Cubic CoRuAl from first principles

This crystal was derived from CoCuAl (I-4m2; itself made from Al2Cu by substitution) by replacing Cu by Ru.

How was it computed?
The geometry is from PBEsol (VASP, 500 eV cutoff) under symmetry constraints. Values from the machine-learned potential SevenNet-0 follow a separate relaxation.

Computing times, on virtual CPUs of a shared server
Method | k-points | One run
PBEsol (VASP) | 13×13×13 | 1.8 min on 1 CPU
LAK (VASP) | 13×13×13 | 3.3 min on 4 CPUs
SevenNet-0 | n/a | under 1 s on 1 CPU
One run is the wall time to compute the 3-atom cell from scratch, at fixed geometry with those k-points, plus any analysis of its bands, orbitals and charges, which differs between methods.

The plasma energy is the unscreened one, from the bands' slopes on the Fermi surface, which was sampled on a fine grid of its own, and not on the k-mesh. It is not the plasmon's energy, which is shifted by transitions between bands. Among metals that have been measured, Drude fits to optical data mostly come within 10% of such values for simple and noble metals. They are up to about 40% lower for transition metals and their compounds, and lower still for strongly correlated ones. Bulk CoRuAl was computed with parallel spins. At its relaxed geometry under PBEsol, one antiparallel start ends about 25 meV per magnetic atom higher, and no other order was tried.

Where are the atoms?
data_CoRuAl
_symmetry_space_group_name_H-M 'F-43m'
_symmetry_Int_Tables_number 216
_cell_length_a 5.652
_cell_length_b 5.652
_cell_length_c 5.652
_cell_angle_alpha 90
_cell_angle_beta 90
_cell_angle_gamma 90
loop_
_atom_site_label
_atom_site_fract_x
_atom_site_fract_y
_atom_site_fract_z
Al1 0.25 0.25 0.75
Co1 0.25 0.25 0.25
Ru1 0 0 0.5

What does the calculation predict?
Formation energy (eV/atom): PBEsol gives 0.251, SevenNet-0 gives 0.272
Spin moment per atom (μB): PBEsol gives 0.70
Volume per atom (Å³): PBEsol gives 15.05, SevenNet-0 gives 16.12
Drude plasma energy (mean over directions), in eV: PBEsol gives 2.68

It has no band gap in PBEsol, and the states at the Fermi level are mainly Co d and Ru d. LAK in the program VASP disagrees on the spin moment per atom, giving 0.98 μB.

What is known of its stability?
At 0 K, PBEsol finds no imaginary vibration at the zone centre, though SevenNet-0 finds it unstable against strain. In PBEsol it is unstable against its elements.